Relaxed structures: TaSiC2

One point defect at a time was put into TaSiC2: C vacancy (next to 3 Si and 1 Ta); Si-on-Ta antisite. The perfect cell has 28 atoms. Its lattice was held, and the atoms relaxed.

A neutral C vacancy (next to 3 Si and 1 Ta) in TaSiC2 (R3m), 28-atom cell, relaxed in PBE (GPAW):
{"group": "R3", "cell": {"a": 8.503, "c": 16.701}, "sites": [["C", "3a", 0, 0, 0.2904], ["C", "9b", 0.0356, 0.2279, 0.4442], ["C", "9b", 0.0456, 0.23, 0.9573], ["C", "9b", 0.1445, 0.7064, 0.7771], ["C", "9b", 0.1446, 0.714, 0.2999], ["Si", "3a", 0, 0, 0.4089], ["Si", "9b", 0.0433, 0.2341, 0.0748], ["Si", "9b", 0.1379, 0.7191, 0.4256], ["Ta", "3a", 0, 0, 0.8862], ["Ta", "9b", 0.049, 0.2378, 0.576], ["Ta", "9b", 0.1364, 0.7132, 0.9073]]}

A neutral Si-on-Ta antisite in TaSiC2 (R3m), 28-atom cell, relaxed in PBE (GPAW):
{"group": "R3", "cell": {"a": 8.503, "c": 16.701}, "sites": [["C", "3a", 0, 0, 0.0744], ["C", "3a", 0, 0, 0.5817], ["C", "9b", 0.0448, 0.224, 0.242], ["C", "9b", 0.0453, 0.2385, 0.7302], ["C", "9b", 0.1396, 0.7105, 0.5822], ["C", "9b", 0.1433, 0.7136, 0.0635], ["Si", "3a", 0, 0, 0.1951], ["Si", "3a", 0, 0, 0.6998], ["Si", "9b", 0.0473, 0.2358, 0.3608], ["Si", "9b", 0.1425, 0.7141, 0.6996], ["Ta", "9b", 0.043, 0.236, 0.8608], ["Ta", "9b", 0.1452, 0.7148, 0.1939]]}
